Relaxed structures: BaLa2ZnO5

In BaLa2ZnO5, a fraction x of the Ba atoms was replaced by Sr. Every composition used one cell of 18 atoms with 2 of these sites, and the atoms and the lattice relaxed.

BaSrLa4Zn2O10 (I422), relaxed in PBEsol:
{"group": "I422", "cell": {"a": 6.807, "c": 11.431}, "sites": [["Ba", "2b", 0, 0, 0.5], ["La", "8j", 0.1731, 0.3269, 0.25], ["O", "4e", 0, 0, 0.2519], ["O", "16k", 0.1439, 0.3471, 0.885], ["Sr", "2a", 0, 0, 0], ["Zn", "4c", 0, 0.5, 0]]}

BaSrLa4Zn2O10 (I422), relaxed in r2SCAN+D3(BJ)-ATM:
{"group": "I422", "cell": {"a": 6.852, "c": 11.471}, "sites": [["Ba", "2b", 0, 0, 0.5], ["La", "8j", 0.1736, 0.3264, 0.25], ["O", "4e", 0, 0, 0.2514], ["O", "16k", 0.1431, 0.3478, 0.8855], ["Sr", "2a", 0, 0, 0], ["Zn", "4c", 0, 0.5, 0]]}

SrLa2ZnO5 (I4/mcm), relaxed in PBEsol:
{"group": "I4/mcm", "cell": {"a": 6.778, "c": 11.336}, "sites": [["La", "8h", 0.1721, 0.3279, 0.5], ["O", "4c", 0, 0, 0], ["O", "16l", 0.1505, 0.3495, 0.1364], ["Sr", "4a", 0, 0, 0.25], ["Zn", "4b", 0, 0.5, 0.25]]}

SrLa2ZnO5 (I4/mcm), relaxed in r2SCAN+D3(BJ)-ATM:
{"group": "I4/mcm", "cell": {"a": 6.82, "c": 11.371}, "sites": [["La", "8h", 0.1727, 0.3273, 0.5], ["O", "4c", 0, 0, 0], ["O", "16l", 0.1499, 0.3501, 0.137], ["Sr", "4a", 0, 0, 0.25], ["Zn", "4b", 0, 0.5, 0.25]]}
